Relaxed structures: Co6Ni2SiGe3

In Co6Ni2SiGe3, every Ni atom was replaced by Pd or Pt. Each began in the structure of Co6Ni2SiGe3, and the atoms and the lattice relaxed within its symmetry.

Co6Pd2SiGe3 (P3m1), held on the lattice of Co6Ni2SiGe3, relaxed in PBEsol (VASP):
{"group": "P3m1", "cell": {"a": 3.924, "c": 9.878}, "sites": [["Co", "1a", 0, 0, 0.2644], ["Co", "1a", 0, 0, 0.5003], ["Co", "1a", 0, 0, 0.7333], ["Co", "1b", "1/3", "2/3", 0.3916], ["Co", "1c", "2/3", "1/3", 0.1355], ["Co", "1c", "2/3", "1/3", 0.6088], ["Ge", "1b", "1/3", "2/3", 0.1502], ["Ge", "1c", "2/3", "1/3", 0.3701], ["Ge", "1c", "2/3", "1/3", 0.8419], ["Pd", "1a", 0, 0, 0.0096], ["Pd", "1b", "1/3", "2/3", 0.8743], ["Si", "1b", "1/3", "2/3", 0.62]]}
